Relaxed structures: Al2PAs

The amount of Ge in strained Al2PAs was varied, by putting it in place of one As atom in cells of 28 and 16 atoms. In each cell the atoms and the lattice normal to the strained plane relaxed.

Ge substituting for As in Al2PAs (R3m), under -1.2% of biaxial strain in the (0001) plane ({111} on the underlying cubic axes), 14.3% Ge, relaxed in PBEsol (Quantum ESPRESSO):
{"group": "R3", "cell": {"a": 10.303, "c": 19.574}, "sites": [["Al", "3a", 0, 0, 0.2886], ["Al", "3a", 0, 0, 0.7817], ["Al", "9b", 0.0483, 0.2399, 0.4494], ["Al", "9b", 0.0484, 0.2388, 0.9547], ["Al", "9b", 0.1436, 0.7159, 0.2875], ["Al", "9b", 0.1455, 0.7131, 0.7807], ["As", "9b", 0.05, 0.2389, 0.8289], ["As", "9b", 0.1429, 0.7151, 0.1617], ["Ge", "3a", 0, 0, 0.1647], ["P", "3a", 0, 0, 0.6606], ["P", "9b", 0.0476, 0.2387, 0.3289], ["P", "9b", 0.1422, 0.7149, 0.6598]]}

Ge substituting for As in Al2PAs (R3m), under -1.2% of biaxial strain in the (0001) plane ({111} on the underlying cubic axes), 25% Ge, relaxed in PBEsol (Quantum ESPRESSO):
{"group": "R3m", "cell": {"a": 7.788, "c": 19.694}, "sites": [["Al", "3a", 0, 0, 0.5029], ["Al", "3a", 0, 0, 0.9964], ["Al", "9b", 0.0042, 0.5021, 0.9949], ["Al", "9b", 0.1668, 0.3336, 0.8353], ["As", "9b", 0.0009, 0.5005, 0.3762], ["Ge", "3a", 0, 0, 0.3803], ["P", "3a", 0, 0, 0.8754], ["P", "9b", 0.0003, 0.5002, 0.8753]]}
